Relaxed structures: CuAl4

Films of CuAl4 were cut with (010) or (110) faces. Each has the bulk's composition, and bare surfaces. Indices refer to the conventional cell of the ordered crystal (Immm). On the cubic axes of the simpler crystal in which Al and Cu aren't told apart, (010) is of the type {100} and (110) is of the type {111}. The in-plane lattice was held at the bulk's, and all atoms relaxed.

CuAl4 (Immm), relaxed in PBEsol (VASP):
{"group": "Immm", "cell": {"a": 2.767, "b": 3.874, "c": 14.042}, "sites": [["Al", "4i", 0, 0, 0.0943], ["Al", "4i", 0, 0, 0.3022], ["Cu", "2c", 0, 0, 0.5]]}

CuAl4 (Immm), relaxed in LDA (CP2K):
{"group": "Immm", "cell": {"a": 2.731, "b": 3.831, "c": 13.886}, "sites": [["Al", "4i", 0, 0, 0.0944], ["Al", "4i", 0, 0, 0.3023], ["Cu", "2c", 0, 0, 0.5]]}

The (010) surface of CuAl4 (Immm), 7.7 Å film, relaxed in PBEsol (VASP):
20
Lattice="14.044 0 0 0 2.767 0 0 0 18.7998" pbc="T T F"
Al 2.607 1.384 6.331
Al 11.437 1.384 6.331
Al 5.672 1.384 6.455
Al 8.372 1.384 6.455
Cu 0 1.384 6.996
Al 4.147 0 8.283
Al 9.897 0 8.283
Cu 7.022 0 8.44
Al 1.404 0 8.571
Al 12.64 0 8.571
Al 5.618 1.384 10.229
Al 8.426 1.384 10.229
Cu 0 1.384 10.359
Al 2.875 1.384 10.517
Al 11.169 1.384 10.517
Cu 7.022 0 11.803
Al 1.35 0 12.345
Al 12.694 0 12.345
Al 4.415 0 12.469
Al 9.629 0 12.469

The (010) surface of CuAl4 (Immm), 7.7 Å film, relaxed in LDA (CP2K):
20
Lattice="13.8848 0 0 0 2.7312 0 0 0 18.7998" pbc="T T F"
Al 2.532 1.366 6.377
Al 11.353 1.366 6.377
Al 5.611 1.366 6.47
Al 8.274 1.366 6.47
Cu 0 1.366 7.085
Al 4.09 0 8.263
Al 9.794 0 8.263
Cu 6.942 0 8.425
Al 1.394 0 8.625
Al 12.49 0 8.625
Al 5.548 1.366 10.175
Al 8.337 1.366 10.175
Cu 0 1.366 10.375
Al 2.852 1.366 10.537
Al 11.033 1.366 10.537
Cu 6.942 0 11.715
Al 1.331 0 12.33
Al 12.553 0 12.33
Al 4.41 0 12.422
Al 9.474 0 12.422

The (110) surface of CuAl4 (Immm), 9.0 Å film, relaxed in PBEsol (VASP):
20
Lattice="4.7607 0 0 -2.3804 7.022 0 0 0 19.7316" pbc="T T F"
Al 1.534 1.332 6.5
Al -0.854 2.742 6.467
Al 1.526 4.28 6.467
Al -0.846 5.69 6.5
Cu 3.993 0 6.689
Al 0.811 2.783 8.741
Al 3.192 4.239 8.741
Cu 0.83 0 8.811
Al 3.18 1.331 8.76
Al 0.8 5.691 8.76
Cu 2.426 0 10.92
Al 0.076 1.331 10.972
Al 2.444 2.783 10.991
Al 0.064 4.239 10.991
Al 2.456 5.691 10.972
Cu 4.024 0 13.042
Al 1.722 1.332 13.232
Al -0.659 5.69 13.232
Al -0.65 2.742 13.265
Al 1.73 4.28 13.265

The (110) surface of CuAl4 (Immm), 9.0 Å film, relaxed in LDA (CP2K):
20
Lattice="4.705 0 0 -2.3525 6.9424 0 0 0 19.7316" pbc="T T F"
Al 1.526 1.317 6.54
Al -0.835 2.711 6.514
Al 1.517 4.231 6.514
Al -0.827 5.626 6.54
Cu 3.951 0 6.738
Cu 0.824 0 8.824
Al 3.145 1.317 8.777
Al 0.805 2.75 8.758
Al 3.158 4.192 8.758
Al 0.793 5.625 8.777
Cu 2.393 0 10.907
Al 0.072 1.317 10.955
Al 2.412 2.75 10.973
Al 0.06 4.192 10.973
Al 2.425 5.625 10.955
Cu 3.972 0 12.993
Al 1.692 1.317 13.192
Al -0.652 2.711 13.217
Al 1.701 4.231 13.217
Al -0.661 5.626 13.192
